ZrMoWO8 (Cc)

This crystal was derived from ZrMo2O8 (C2/c) by replacing 50% of the Mo by W in an ordered pattern.

We optimised the atoms and lattice with plane-wave r2SCAN in VASP, keeping the symmetry. We then ran the hybrid HSE06 (VASP) on the result. For comparison we relaxed it with PBEsol (VASP).

Computing times, on virtual CPUs of a shared Intel Xeon server
Method | k-points | One run
r2SCAN (VASP) | 3×3×3 | 6.9 min on 2 CPUs
PBEsol (VASP) | 3×3×3 | 5.8 min on 1 CPU
MS0 (VASP) | 3×3×3 | 7.4 min on 2 CPUs
SCAN (VASP) | 3×3×3 | 8.1 min on 2 CPUs
B3PW91 (VASP) | 2×2×2 | 6.2 min on 16 CPUs
HSE06 (VASP) | 2×2×2 | 7 min on 16 CPUs
One run is the wall time to compute the 22-atom cell from scratch, at fixed geometry with those k-points, plus any analysis of its bands, orbitals and charges, which differs between methods.

Spin-orbit coupling is left out of the properties listed below, though the crystal holds W. Optical values are for the mean permittivity over polarisations, from direct transitions, broadened by 0.1 eV or more, and lack excitons, local fields and phonons. They have a k-mesh of their own (4×4×4), which can leave them a few per cent off. For HSE06 they come from the transitions of r2SCAN, all moved by the difference between the direct gaps, which can jump by a few tenths of an eV where that gap changes its k-point or its bands. The onset of absorption is not the band gap. In tests on known crystals, it was typically 23% too low in PBEsol and 8% too low in r2SCAN, but 9% too high with the hybrid HSE06. In tests on transparent crystals, the index at 589 nm was typically 11% too high in PBEsol and 6% too high in r2SCAN, and 3 or 4% off with the hybrid HSE06.

Property | r2SCAN | HSE06 | PBEsol
Band gap (eV) | 3.46 | 4.53 | 2.94
Formation energy (eV/atom) | −2.631 | n/a | −2.486
Volume per atom (Å³) | 13.06 | n/a | 12.81
Onset of strong absorption (10 per μm), in eV | 3.83 | 4.84 | 3.36
Reflectance at 589 nm (%) | 16.5 | 14.1 | 19.5
Refractive index at 589 nm | 2.37 | 2.20 | 2.58

In r2SCAN the valence edge is mainly O p.

At 0 K, the machine-learned potential PET-MAD-S 1.6 finds no imaginary vibration at the zone centre.

data_ZrMoWO8
_symmetry_space_group_name_H-M 'Cc'
_symmetry_Int_Tables_number 9
_cell_length_a 11.637
_cell_length_b 7.796
_cell_length_c 7.494
_cell_angle_alpha 90
_cell_angle_beta 122.32
_cell_angle_gamma 90
loop_
_atom_site_label
_atom_site_fract_x
_atom_site_fract_y
_atom_site_fract_z
O1 0.4068 0.6141 0.4212
O2 0.0928 0.1141 0.0804
O3 0.3599 0.0299 0.8355
O4 0.1412 0.4661 0.1647
O5 0.3551 0.2945 0.2121
O6 0.1444 0.2067 0.7897
O7 0.3476 0.6686 0.0625
O8 0.1517 0.168 0.4376
Zr1 0.0006 0.0211 0.7498
W1 0.2789 0.223 0.7385
Mo1 0.221 0.2758 0.2581